Relaxed structures: CuSnO2

In CuSnO2, every Cu atom was replaced by Zn or Cd. Each began in the structure of CuSnO2, and the atoms and the lattice relaxed within its symmetry.

CuSnO2 (I4mm), relaxed in PBEsol (VASP):
{"group": "I4mm", "cell": {"a": 3.811, "c": 8.461}, "sites": [["Cu", "2a", 0, 0, 0.4166], ["O", "4b", 0, 0.5, 0.4866], ["Sn", "2a", 0, 0, 0.1101]]}

CuSnO2 (I4mm), relaxed in LDA (GPAW):
{"group": "I4mm", "cell": {"a": 3.76, "c": 8.34}, "sites": [["Cu", "2a", 0, 0, 0.4137], ["O", "4b", 0, 0.5, 0.488], ["Sn", "2a", 0, 0, 0.1103]]}

CuSnO2 (I4mm), relaxed in r2SCAN (VASP):
{"group": "I4mm", "cell": {"a": 3.807, "c": 8.502}, "sites": [["Cu", "2a", 0, 0, 0.4148], ["O", "4b", 0, 0.5, 0.4884], ["Sn", "2a", 0, 0, 0.1084]]}

ZnSnO2 (I4mm), relaxed in PBEsol (VASP):
{"group": "I4mm", "cell": {"a": 3.792, "c": 8.866}, "sites": [["O", "4b", 0, 0.5, 0.4962], ["Sn", "2a", 0, 0, 0.1069], ["Zn", "2a", 0, 0, 0.4008]]}

ZnSnO2 (I4mm), relaxed in LDA (GPAW):
{"group": "I4mm", "cell": {"a": 3.729, "c": 8.74}, "sites": [["O", "4b", 0, 0.5, 0.496], ["Sn", "2a", 0, 0, 0.1076], ["Zn", "2a", 0, 0, 0.4004]]}

CdSnO2 (I4mm), relaxed in PBEsol (VASP) (doubtful):
{"group": "I4mm", "cell": {"a": 3.864, "c": 9.642}, "sites": [["Cd", "2a", 0, 0, 0.3831], ["O", "4b", 0, 0.5, 0.008], ["Sn", "2a", 0, 0, 0.101]]}

CdSnO2 (I4mm), relaxed in LDA (GPAW):
{"group": "I4mm", "cell": {"a": 3.797, "c": 9.503}, "sites": [["Cd", "2a", 0, 0, 0.3825], ["O", "4b", 0, 0.5, 0.0078], ["Sn", "2a", 0, 0, 0.1018]]}

CdSnO2 (I4mm), relaxed in r2SCAN (VASP):
{"group": "I4mm", "cell": {"a": 3.853, "c": 9.701}, "sites": [["Cd", "2a", 0, 0, 0.3818], ["O", "4b", 0, 0.5, 0.0092], ["Sn", "2a", 0, 0, 0.0998]]}

CdSnO2 (I4mm), held on the lattice of CuSnO2, relaxed in PBEsol (VASP):
{"group": "I4mm", "cell": {"a": 3.811, "c": 8.461}, "sites": [["Cd", "2a", 0, 0, 0.3861], ["O", "4b", 0, 0.5, 0.0075], ["Sn", "2a", 0, 0, 0.099]]}

CdSnO2 (I4mm), held on the lattice of CuSnO2, relaxed in LDA (GPAW):
{"group": "I4mm", "cell": {"a": 3.76, "c": 8.339}, "sites": [["Cd", "2a", 0, 0, 0.3863], ["O", "4b", 0, 0.5, 0.0071], ["Sn", "2a", 0, 0, 0.0995]]}

CdSnO2 (I4mm), held on the lattice of CuSnO2, relaxed in r2SCAN (VASP):
{"group": "I4mm", "cell": {"a": 3.807, "c": 8.502}, "sites": [["Cd", "2a", 0, 0, 0.3846], ["O", "4b", 0, 0.5, 0.0085], ["Sn", "2a", 0, 0, 0.0984]]}
